Computed properties of CaGa2S2Te2 (C2)

CaGa2S2Te2 was built from ZnGa2S2Te2 (C2) by replacing Zn by Ca.

Our DFT code relaxed the cell in r2SCAN, with our DFT code's soft PAW datasets, plane waves to 500 eV, Gaussian smearing of 0.02 eV. A copy was also relaxed with the hybrid HSE06 (our DFT code) and PBEsol (our DFT code).

Computing times, on virtual CPUs of a shared AMD EPYC server
Method | k-points | One run
r2SCAN (our DFT code) | 5×5×6 | 97 s on 1 CPU
PBEsol (our DFT code) | 5×5×6 | 75 s on 1 CPU
r2SCAN+D3(BJ)-ATM (our DFT code) | 5×5×6 | 49 s on 1 CPU
HSE06 (our DFT code) | 3×3×3 | 69 s on 1 CPU
HISS (our DFT code) | 3×3×3 | 71 s on 1 CPU
One run is the wall time to compute the 7-atom cell from scratch, at fixed geometry with those k-points, plus any analysis of its bands, orbitals and charges, which differs between methods. Semilocal runs correct the energies, forces and stresses of HSE06 (our DFT code) and HISS (our DFT code) for a coarse k-mesh, and a single run's time leaves them out.

The cell's proportions changed by 35% as it relaxed. Spin-orbit coupling is left out of the properties listed below, though the crystal holds Te. The formation energy's elemental references include the S8 molecule. The HSE06 k-mesh is coarse, which can put its gap about 0.05 eV off.

data_CaGa2S2Te2
_symmetry_space_group_name_H-M 'C2'
_symmetry_Int_Tables_number 5
_cell_length_a 9.112
_cell_length_b 9.773
_cell_length_c 6.112
_cell_angle_alpha 90
_cell_angle_beta 131.49
_cell_angle_gamma 90
loop_
_atom_site_label
_atom_site_fract_x
_atom_site_fract_y
_atom_site_fract_z
S1 0.1815 0.3903 0.4211
Ca1 0 0.9346 0
Ga1 0 0.5159 0
Ga2 0 0.2773 0.5
Te1 0.266 0.1633 0.0113

Band gap (eV): r2SCAN gives 2.58, HSE06 gives 3.14, PBEsol gives 1.98
Formation energy (eV/atom): r2SCAN gives −1.034, HSE06 gives −0.998, PBEsol gives −0.854
Volume per atom (Å³): r2SCAN gives 29.12, HSE06 gives 29.32, PBEsol gives 28.09
Mean static permittivity: r2SCAN gives 10.9, PBEsol gives 12.2
Bulk modulus (GPa): HSE06 gives 30, PBEsol gives 31
Harmonic-mean electron mass (m_e): r2SCAN gives 0.529, HSE06 gives 0.524, PBEsol gives 0.446

In r2SCAN the gap is indirect; the valence edge is mainly Te p and S p; the conduction edge is mainly Te p and Ga s. AK13 in the program VASP disagrees on the harmonic-mean electron mass, giving 0.847 m_e.

At 0 K, r2SCAN finds no imaginary vibration at the zone centre.